Relaxed structures: GaAlAs2

One point defect at a time was put into GaAlAs2: Al vacancy (site 2 of 3); Kr interstitial. The perfect cell has 24 atoms. Its lattice was held, and the atoms relaxed.

GaAlAs2 (P1), relaxed in PBEsol (GPAW):
24
Lattice="0.0001 -8.0488 0.0002 2.3185 -4.0242 -6.5662 8.1227 2.0119 6.5692" pbc="T T T"
As 2.326 -8.048 -4.108
As 2.326 -4.024 -4.108
Al 4.644 -8.049 -3.278
Ga 1.159 -6.037 -3.284
Al 4.644 -4.024 -3.278
Ga 1.159 -2.012 -3.284
As 4.634 -8.049 -0.82
As 1.16 -6.036 -0.815
As 8.126 -6.037 -0.816
As 4.634 -4.025 -0.82
As 1.16 -2.012 -0.816
As 8.126 -2.013 -0.816
Al 0.002 -8.049 -0.002
Ga 6.959 -8.05 0
Al 3.484 -6.037 0.001
Al 0.002 -4.024 -0.003
Ga 6.959 -4.025 0
Al 3.484 -2.012 0.001
As 3.473 -6.036 2.461
As 6.96 -4.024 2.465
As 3.472 -2.012 2.461
As 6.96 0 2.465
Ga 5.798 -6.037 3.286
Ga 5.798 -2.012 3.286

A neutral Al vacancy (site 2 of 3) in GaAlAs2 (P1), 24-atom cell, relaxed in PBEsol (GPAW):
23
Lattice="0.0001 -8.0488 0.0002 2.3185 -4.0242 -6.5662 8.1227 2.0119 6.5692" pbc="T T T"
As 2.318 -8.063 -4.106
As 2.327 -4.022 -4.106
Al 4.655 -8.028 -3.272
Ga 1.167 -6.039 -3.28
Al 4.65 -4.032 -3.261
Ga 1.19 -2.023 -3.202
As 4.597 -8.131 -0.784
As 1.158 -6.046 -0.81
As 8.104 -6.02 -0.836
As 4.536 -3.885 -0.782
As 8.145 -2.034 -0.814
As 1.345 -2.032 -0.737
Ga 6.944 -8.067 0
Al 3.509 -6.021 -0.021
Al 0.033 -3.997 -0.011
Ga 6.876 -4.012 -0.021
Al 0.061 -0.053 -0.004
As 3.442 -2 2.309
As 3.463 -6.034 2.451
As 6.957 -4.021 2.458
As 6.972 -0.009 2.487
Ga 5.726 -2.017 3.24
Ga 5.791 -6.036 3.282

A neutral Kr interstitial in GaAlAs2 (P1), 24-atom cell, relaxed in PBEsol (GPAW):
25
Lattice="0.0001 -8.0488 0.0002 2.3185 -4.0242 -6.5662 8.1227 2.0119 6.5692" pbc="T T T"
As 2.372 -3.848 -4.353
As 2.525 -8.182 -3.554
Al 4.566 -3.949 -3.352
Al 4.914 -8.2 -3.203
Ga 1.192 -2.125 -3.124
As 1.695 -6.806 -1.79
As 4.496 -3.938 -0.916
As 8.163 -10.006 -0.832
As 4.873 -8.193 -0.76
As 7.983 -5.829 -0.678
As 1.168 -2.298 -0.677
Al 0.134 -8.196 -0.308
Al 3.642 -6.148 -0.296
Ga 6.742 -3.845 0.024
Ga 7.112 -7.986 0.133
Al 3.457 -1.978 0.091
Kr 0.337 -5.343 0.234
Al 9.733 -4.925 0.831
As 3.528 -6.118 2.215
As 6.598 -3.73 2.492
As 3.369 -1.975 2.539
As 7.031 -7.918 2.581
Ga 8.981 -3.631 2.76
Ga 5.77 -5.919 3.26
Ga 5.632 -1.72 3.431
